Relaxed structures: Ru2CoAl3

In Ru2CoAl3, every Co atom was replaced by Ti, Ni or Rh. Each began in the structure of Ru2CoAl3, and the atoms and the lattice relaxed within its symmetry.

Ru2NiAl3 (Pmmm), relaxed in PBE:
{"group": "Pmmm", "cell": {"a": 3.033, "b": 4.15, "c": 12.485}, "sites": [["Al", "1a", 0, 0, 0], ["Al", "1g", 0, 0.5, 0.5], ["Al", "2q", 0, 0, 0.3352], ["Al", "2r", 0, 0.5, 0.1668], ["Ni", "2t", 0.5, 0.5, 0.3367], ["Ru", "1d", 0.5, 0, 0.5], ["Ru", "1f", 0.5, 0.5, 0], ["Ru", "2s", 0.5, 0, 0.1754]]}

Ru2RhAl3 (Pmmm), relaxed in PBE:
{"group": "Pmmm", "cell": {"a": 3.0, "b": 4.247, "c": 12.735}, "sites": [["Al", "1a", 0, 0, 0], ["Al", "1g", 0, 0.5, 0.5], ["Al", "2q", 0, 0, 0.3342], ["Al", "2r", 0, 0.5, 0.1656], ["Rh", "2t", 0.5, 0.5, 0.3332], ["Ru", "1d", 0.5, 0, 0.5], ["Ru", "1f", 0.5, 0.5, 0], ["Ru", "2s", 0.5, 0, 0.1677]]}

Ru2TiAl3 (Pmmm), held on the lattice of Ru2CoAl3, relaxed in PBE:
{"group": "Pmmm", "cell": {"a": 2.982, "b": 4.176, "c": 12.519}, "sites": [["Al", "1a", 0, 0, 0], ["Al", "1g", 0, 0.5, 0.5], ["Al", "2q", 0, 0, 0.3415], ["Al", "2r", 0, 0.5, 0.1513], ["Ru", "1d", 0.5, 0, 0.5], ["Ru", "1f", 0.5, 0.5, 0], ["Ru", "2s", 0.5, 0, 0.1781], ["Ti", "2t", 0.5, 0.5, 0.3234]]}
